Relaxed structures: In3PAs2

Films of In3PAs2 with (11-20) faces were cut to different thicknesses. Each has the bulk's composition, and bare surfaces. Indices refer to the conventional cell of the ordered crystal (P3m1). On the cubic axes of the simpler crystal in which P and As aren't told apart, (11-20) is of the type {110}. The in-plane lattice was held at the bulk's, and all atoms relaxed.

The (11-20) surface of In3PAs2 (P3m1), 4.3 Å film, relaxed in PBE (VASP):
12
Lattice="10.5936 0 0 0 7.485 0 0 0 15.1607" pbc="T T F"
As 6.95 1.454 6.173
As 3.392 6.392 6.183
P 10.457 3.929 6.36
In 4.54 1.065 7.233
In 8.101 3.578 7.279
In 0.989 6.036 7.258
In 0.989 2.294 7.902
In 4.54 4.807 7.928
In 8.101 7.321 7.882
P 10.457 0.187 8.801
As 3.392 2.65 8.978
As 6.95 5.197 8.988
